Relaxed structures: CaMnRhP2

One point defect at a time was put into CaMnRhP2: Mn-on-P antisite; Rh vacancy; O interstitial. The perfect cell has 25 atoms. Its lattice was held, and the atoms relaxed.

CaMnRhP2 (I-4m2), relaxed in r2SCAN:
{"group": "I-4m2", "cell": {"a": 3.954, "c": 9.865}, "sites": [["Ca", "2a", 0, 0, 0], ["Mn", "2c", 0, 0.5, 0.25], ["P", "4e", 0, 0, 0.3657], ["Rh", "2d", 0, 0.5, 0.75]]}

A neutral Mn-on-P antisite in CaMnRhP2 (I-4m2), 25-atom cell, spin-polarized, relaxed in r2SCAN:
25
Lattice="1.9769 -5.9306 -4.9327 -1.9769 5.9306 -4.9327 5.9306 1.9769 4.9327" pbc="T T T"
Mn 1.901 0.005 -7.455
Rh 0 1.977 -7.406
Ca 1.949 -1.983 -4.937
Ca 1.95 1.971 -4.939
P 3.954 -3.934 -3.805
P 0.019 0.018 -3.802
P -0.019 3.936 -3.802
P 3.954 3.934 -3.805
P 3.954 0 -3.712
Mn 0 1.977 -2.463
Rh 1.964 3.945 -2.549
Mn 3.96 -2 -2.436
Rh 1.976 0.019 -2.426
Rh 5.932 -0.019 -2.426
Mn 3.948 2 -2.436
P 1.987 -1.971 -1.131
P 5.936 -2.03 -1.14
P 1.972 2.03 -1.14
P 5.921 1.971 -1.131
Mn 1.977 5.931 -1.047
Ca 0.028 0.006 -0.004
Ca 3.954 0 0.01
Ca 3.98 3.959 -0.007
Mn 6.007 -0.005 2.411
Rh 3.966 1.986 2.384

A neutral Mn-on-P antisite in CaMnRhP2 (I-4m2), 25-atom cell, spin-polarized, relaxed in PBEsol (doubtful):
25
Lattice="1.9677 -5.903 -4.8182 -1.9677 5.903 -4.8182 5.903 1.9677 4.8182" pbc="T T T"
Mn 1.949 0.001 -7.237
Rh 0 1.968 -7.234
Ca 1.95 -1.988 -4.821
Ca 1.953 1.976 -4.818
P 3.937 -3.908 -3.578
P 0.013 0.007 -3.566
P 3.935 0 -3.62
P -0.013 3.928 -3.566
P 3.934 3.908 -3.578
Rh 1.966 3.916 -2.462
Mn 3.93 -1.972 -2.391
Rh 1.974 0.005 -2.395
Rh 5.897 -0.005 -2.395
Mn 0 1.968 -2.422
Mn 3.941 1.972 -2.391
P 5.901 -1.988 -1.27
P 1.969 1.988 -1.27
P 1.978 -1.967 -1.245
P 5.893 1.967 -1.245
Mn 1.968 5.903 -1.096
Ca 0.017 0.02 -0.002
Ca 3.935 0 0.026
Ca 3.95 3.927 0
Mn 5.922 -0.001 2.399
Rh 3.937 1.987 2.357

A neutral Rh vacancy in CaMnRhP2 (I-4m2), 25-atom cell, relaxed in r2SCAN:
{"group": "I-4", "cell": {"a": 8.841, "c": 9.865}, "sites": [["Ca", "2a", 0, 0, 0], ["Ca", "8g", 0.1, 0.6925, 0.5034], ["Mn", "2c", 0, 0.5, 0.25], ["Mn", "8g", 0.1005, 0.1965, 0.7472], ["P", "4e", 0, 0, 0.3727], ["P", "8g", 0.0926, 0.6857, 0.8456], ["P", "8g", 0.0959, 0.7007, 0.1366], ["Rh", "8g", 0.1039, 0.1982, 0.2528]]}

A neutral Rh vacancy in CaMnRhP2 (I-4m2), 25-atom cell, relaxed in PBEsol:
{"group": "I-4", "cell": {"a": 8.8, "c": 9.636}, "sites": [["Ca", "2a", 0, 0, 0], ["Ca", "8g", 0.0994, 0.6933, 0.5036], ["Mn", "2c", 0, 0.5, 0.25], ["Mn", "8g", 0.1008, 0.1959, 0.7484], ["P", "4e", 0, 0, 0.3739], ["P", "8g", 0.0923, 0.6842, 0.849], ["P", "8g", 0.0961, 0.7002, 0.1317], ["Rh", "8g", 0.1043, 0.1988, 0.2517]]}

A neutral O interstitial in CaMnRhP2 (I-4m2), 25-atom cell, relaxed in r2SCAN:
26
Lattice="1.9769 -5.9306 -4.9327 -1.9769 5.9306 -4.9327 5.9306 1.9769 4.9327" pbc="T T T"
Ca -0.005 0.033 -9.809
Mn 1.962 -0.003 -7.459
Rh 0.035 1.994 -7.387
P 0.025 0.028 -6.226
Ca 2.041 -1.924 -4.905
Ca 2.033 1.913 -4.923
P 3.946 -3.929 -3.67
P 0.07 -0.001 -3.598
P -0.036 3.93 -3.644
P 3.999 3.945 -3.629
P 3.924 0.012 -3.36
Rh 1.979 3.916 -2.569
Mn 0.014 1.968 -2.469
Mn 3.998 -1.991 -2.401
Mn 3.963 1.999 -2.39
Rh 1.955 0.009 -2.28
Rh 5.973 -0.012 -2.333
P 1.912 5.921 -1.571
P 2.108 -2.01 -1.262
P 5.978 -2.028 -1.279
P 1.97 2.036 -1.249
O 3.274 5.936 -0.642
Ca 4.002 0.002 0.023
Ca 4 3.939 0.003
Mn 5.969 -0.004 2.395
Rh 3.967 1.997 2.369

A neutral O interstitial in CaMnRhP2 (I-4m2), 25-atom cell, relaxed in PBEsol:
26
Lattice="1.9677 -5.903 -4.8182 -1.9677 5.903 -4.8182 5.903 1.9677 4.8182" pbc="T T T"
Mn 1.943 -0.004 -7.29
Rh 0.034 1.98 -7.212
P 0.021 0.017 -6.058
Ca 1.97 -5.844 -4.771
Ca 2.028 -1.929 -4.793
Ca 2.02 1.917 -4.801
P 3.94 -3.92 -3.595
P 0.041 -0.006 -3.562
P -0.021 3.918 -3.587
P 3.966 3.935 -3.566
P 3.898 0.007 -3.371
Rh 1.966 3.923 -2.467
Mn 3.979 -1.979 -2.362
Mn 0.007 1.957 -2.42
Mn 3.943 1.987 -2.364
Rh 1.943 0.011 -2.276
Rh 5.934 -0.011 -2.305
P 1.87 5.893 -1.375
P 2.095 -1.988 -1.227
P 5.944 -2.007 -1.226
P 1.963 2.014 -1.215
O 3.37 5.913 -0.612
Ca 3.972 0.004 0.017
Ca 3.974 3.894 0.004
Mn 5.953 -0.001 2.347
Rh 3.946 1.964 2.364
